Computed properties of Ag2HgO2 (I4/mmm)

Ag2HgO2 was built from K2HgO2 (I4/mmm) by replacing K by Ag.

How was it computed?
VASP relaxed the cell in PBE, with PBE PAW potentials (O, Ag, Hg), a 520 eV cutoff, Gaussian smearing of 0.1 eV. A copy was also relaxed with the machine-learned potential MACE-MPA-0.

Computing times, on virtual CPUs of a shared server
Method | k-points | One run
PBE (VASP) | 9×9×9 | 2.9 min on 1 CPU
r2SCAN (VASP) | 9×9×9 | 15 min on 1 CPU
HSE06 (VASP) | 5×5×5 | 9 min on 12 CPUs
MACE-MPA-0 | n/a | under 1 s on 1 CPU
One run is the wall time to compute the 5-atom cell from scratch, at fixed geometry with those k-points, plus any analysis of its bands, orbitals and charges, which differs between methods.

The cell's proportions changed by 24% as it relaxed. A machine-learned potential finds that this structure, once disturbed, distorts and gains at least 68 meV per atom. The density of states is a broadened average over interpolated bands, and can be 20% or more from the value at the Fermi level itself.

Where are the atoms?
{"space_group": "I4/mmm (No. 139)", "abc_angstrom": [3.356, 3.356, 14.742], "angles": [90, 90, 90], "sites": [["O", "4e", 0, 0, 0.14], ["Ag", "4e", 0, 0, 0.3223], ["Hg", "2a", 0, 0, 0]]}

What is known of its stability?
At 0 K, PBE finds it unstable, with imaginary vibration at the zone centre (down to 27i cm⁻¹).

What does the calculation predict?
Property | Method and value
Formation energy (eV/atom) | PBE gives −0.058, MACE-MPA-0 gives −0.185
Volume per atom (Å³) | PBE gives 16.60, MACE-MPA-0 gives 16.47
Bulk modulus (GPa) | MACE-MPA-0 gives 73
Density of states at E_F (states/eV per atom) | PBE gives 0.28
Highest phonon at Γ (cm⁻¹) | PBE gives 465, MACE-MPA-0 gives 494

It has no band gap in PBE, and the states at the Fermi level are mainly O p and Ag d. Local-orbital PBEsol in the program SIESTA disagrees on the volume per atom, giving 15.22 Å³.